Relaxed structures from a DFT study of interstitial Cr in Si3N4 (P31c)

They can include metastable forms and reference structures, such as a clean host or a free molecule. Learned potentials proposed many of the starting structures, and made any amorphous part.

A periodic cell (CrN48Si36, charge -3, atomic moments summing to 2.6 μB), relaxed in HSE06:
85
Lattice="3.8763 -6.7139 5.6197 -7.7525 0 5.6197 -3.8763 -6.7139 -5.6197" pbc="T T T"
N -3.862 -6.736 -3.94
N -2.684 -8.825 -2.682
N -6.271 -6.681 -2.593
N -2.669 -4.613 -2.503
N -2.17 -10.996 -1.309
N -4.98 -9.359 -1.288
N -0.982 -6.44 -1.253
N -1.114 -2.721 -1.268
Si -3.476 -8.452 -1.177
N -8.618 -6.448 -1.245
Si -5.45 -6.154 -1.169
N -5.58 -4.417 -1.195
N -3.831 -6.744 -1.133
Si -2.533 -5.607 -1.144
N -0.305 -11.606 -0.202
Si -1.256 -10.138 -0.009
Si -6.097 -9.631 0.01
Si -7.874 -7.357 -0.047
Si -0.168 -7.339 0.029
Si -5.199 -3.266 0.018
Si -2.273 -2.912 -0.003
N -2.53 -8.804 0.202
N -6.245 -6.818 0.22
N -2.646 -4.597 0.26
Cr -8.961 -5.041 0.458
Si 0.376 -11.699 1.466
N -5.505 -9.052 1.543
N -8.716 -7.039 1.505
N -5.02 -4.124 1.535
N -1.706 -2.303 1.53
Si -2.486 -7.866 1.635
Si -10.316 -7.802 1.575
N -0.967 -7.042 1.558
Si -1.591 -0.562 1.633
N -1.112 -10.656 1.709
Si -5.436 -7.329 1.655
N -3.821 -6.731 1.676
Si -3.538 -5.032 1.663
N -0.072 -4.471 2.316
N -7.777 -4.524 2.424
N -3.849 -11.169 2.587
Si 1.473 -3.807 2.737
Si -7.944 -6.218 2.847
Si -0.157 -6.137 2.804
Si -6.186 -3.863 2.78
Si -9.181 -3.472 2.79
Si -1.35 -3.431 2.783
Si -4.047 -12.868 2.856
Si -2.267 -10.502 2.884
Si -5.213 -10.151 2.875
N -6.508 -11.29 3.013
N -6.287 -6.689 3.021
N -6.508 -2.193 2.98
N -2.641 -8.812 3.062
N 1.477 -6.594 3.058
N -2.638 -4.573 3.052
N -5.022 -9.169 4.304
N -0.986 -6.381 4.341
N -5.587 -4.414 4.326
Si -3.535 -8.356 4.448
Si -7.426 -1.744 4.39
N -3.839 -6.661 4.462
Si -5.485 -6.149 4.475
Si -2.513 -5.573 4.457
Si -6.672 -12.173 4.565
Si 2.365 -5.928 4.57
N -7.671 -8.998 5.329
N 0.029 -8.953 5.325
N -3.812 -2.32 5.314
Si -0.163 -7.244 5.625
Si -5.212 -3.293 5.605
Si -6.073 -9.674 5.677
N -2.591 -8.8 5.833
N 1.454 -6.726 5.847
N -2.61 -4.584 5.848
N -6.456 -2.109 5.783
N -6.299 -6.723 5.859
N -5.044 -4.108 7.13
N -5.491 -8.94 7.218
N -0.981 -7.014 7.171
N -3.825 -6.684 7.208
Si -2.528 -7.817 7.269
Si -5.466 -7.231 7.322
Si -3.538 -4.993 7.259
N -3.867 -6.843 9.866

A periodic cell (CrN48Si36, charge -3, atomic moments summing to 2.9 μB), relaxed in DD-RSH-CAM:
85
Lattice="3.8763 -6.7139 5.6197 -7.7525 0 5.6197 -3.8763 -6.7139 -5.6197" pbc="T T T"
N -3.85 -6.734 -3.954
N -2.698 -8.832 -2.684
N -6.255 -6.668 -2.607
N -2.664 -4.609 -2.515
N -2.151 -10.996 -1.305
N -4.989 -9.362 -1.285
N -8.6 -6.491 -1.253
N -0.989 -6.429 -1.254
N -1.113 -2.715 -1.262
Si -3.487 -8.45 -1.179
Si -5.453 -6.156 -1.171
Si -2.541 -5.602 -1.153
N -5.587 -4.416 -1.191
N -3.834 -6.741 -1.139
N -0.292 -11.59 -0.202
Si -1.263 -10.132 -0.001
Si -6.102 -9.64 0.016
Si -7.875 -7.372 -0.037
Si -0.177 -7.321 0.028
Si -5.198 -3.263 0.02
Si -2.275 -2.91 0.002
N -2.541 -8.8 0.199
N -6.243 -6.828 0.216
N -2.655 -4.594 0.252
Cr -8.846 -4.944 0.429
Si 0.367 -11.691 1.468
N -5.504 -9.056 1.544
N -8.7 -7.065 1.519
N -5.021 -4.124 1.534
N -1.699 -2.304 1.531
Si -2.493 -7.866 1.632
Si -10.305 -7.806 1.577
N -0.976 -7.035 1.555
Si -1.582 -0.562 1.629
N -1.135 -10.674 1.705
Si -5.44 -7.333 1.656
N -3.826 -6.732 1.672
Si -3.539 -5.035 1.659
N -0.075 -4.474 2.331
N -7.773 -4.519 2.436
N -3.86 -11.18 2.602
Si 1.47 -3.813 2.745
Si -7.946 -6.219 2.845
Si -0.161 -6.139 2.806
Si -6.181 -3.859 2.784
Si -9.178 -3.463 2.8
Si -1.353 -3.435 2.786
Si -4.041 -12.885 2.861
Si -2.282 -10.509 2.886
Si -5.219 -10.157 2.878
N -6.514 -11.29 3.002
N -6.287 -6.683 3.018
N 1.474 -6.588 3.046
N -2.635 -4.583 3.047
N -6.517 -2.194 2.976
N -2.649 -8.819 3.054
N -5.022 -9.177 4.31
N -0.985 -6.388 4.341
N -5.584 -4.416 4.327
Si -3.536 -8.364 4.445
Si -7.421 -1.738 4.392
N -3.839 -6.67 4.461
Si -5.483 -6.149 4.471
Si -2.514 -5.58 4.455
Si -6.662 -12.159 4.568
Si 2.38 -5.922 4.575
N -7.699 -8.978 5.337
N 0.03 -8.952 5.33
N -3.813 -2.332 5.338
Si -0.158 -7.244 5.626
Si -5.213 -3.299 5.611
Si -6.111 -9.642 5.673
N -2.588 -8.798 5.83
N 1.464 -6.731 5.84
N -2.614 -4.593 5.844
N -6.453 -2.113 5.785
N -6.299 -6.729 5.853
N -5.053 -4.118 7.131
N -5.503 -8.94 7.219
N -0.976 -7.015 7.166
N -3.827 -6.689 7.209
Si -2.523 -7.815 7.268
Si -5.467 -7.231 7.32
Si -3.542 -5 7.256
N -3.86 -6.837 9.884

A periodic cell (CrN48Si36, charge -2, atomic moments summing to 3.5 μB), relaxed in DD-RSH-CAM:
85
Lattice="3.8763 -6.7139 5.6197 -7.7525 0 5.6197 -3.8763 -6.7139 -5.6197" pbc="T T T"
N -3.84 -6.731 -4.009
N -3.289 -8.852 -2.626
N -6.314 -6.676 -2.608
N -2.618 -4.62 -2.615
N -8.777 -6.421 -1.297
N -1.036 -6.407 -1.281
N -5.584 -4.39 -1.277
N -1.2 -2.606 -1.307
N -1.748 -11.179 -1.178
N -5.142 -9.318 -1.159
Si -5.524 -6.116 -1.17
Si -2.573 -5.585 -1.173
Si -3.702 -8.382 -1.087
N -3.911 -6.663 -1.096
Si -1.367 -10.001 -0.018
Si -0.22 -7.268 0.001
Si -7.995 -7.241 0.02
Si -5.211 -3.287 0.003
Si -2.304 -2.874 0.01
Si -6.254 -9.635 0.055
N -2.622 -8.787 0.206
N -6.337 -6.734 0.214
N -2.672 -4.561 0.198
N -1.139 -10.789 1.549
N -1.011 -6.995 1.53
N -8.814 -6.871 1.499
N -5.013 -4.094 1.543
N -1.718 -2.316 1.53
Si 0.321 -11.77 1.614
N -5.629 -9.014 1.6
Si -2.537 -7.811 1.641
Si -5.499 -7.252 1.644
Si -1.577 -0.596 1.634
Si -10.245 -8.037 1.682
N -3.861 -6.692 1.665
Si -3.499 -4.978 1.667
N -3.865 -11.196 2.505
Cr -7.889 -8.896 2.477
N 0.126 -4.459 2.536
N -7.741 -4.44 2.531
Si -4.086 -12.892 2.796
Si -2.292 -10.532 2.801
Si -5.215 -10.184 2.827
Si -7.987 -6.109 2.804
Si -0.167 -6.107 2.804
Si -6.156 -3.823 2.835
Si 1.801 -3.591 2.845
Si -9.117 -3.438 2.805
Si -1.124 -3.328 2.84
N -6.488 -11.362 2.988
N -2.686 -8.849 3.009
N 1.432 -6.75 3.028
N -6.323 -6.641 3.025
N -2.51 -4.583 3.004
N -6.539 -2.148 3.009
N -5.028 -9.343 4.348
N -0.999 -6.426 4.328
N -5.547 -4.379 4.349
Si -6.447 -12.326 4.436
Si -3.554 -8.404 4.445
N -3.852 -6.698 4.45
Si 2.229 -6.15 4.449
Si -2.508 -5.571 4.415
Si -7.473 -1.7 4.405
Si -5.483 -6.096 4.473
N -7.751 -8.955 5.341
N -0.006 -8.968 5.304
N -3.933 -2.239 5.426
Si -6.183 -9.607 5.628
Si -0.204 -7.284 5.605
Si -5.303 -3.285 5.75
N -6.551 -11.29 5.806
N -2.609 -8.842 5.814
N -6.317 -6.796 5.803
N 1.436 -6.803 5.832
N -2.622 -4.615 5.84
N -6.597 -2.137 5.771
N -5.092 -4.45 7.009
N -5.556 -9.041 7.141
N -1.01 -7.041 7.14
Si -2.531 -7.878 7.248
Si -3.562 -5.111 7.206
Si -5.496 -7.295 7.256
N -3.841 -6.801 7.252
N -3.885 -6.718 10.034
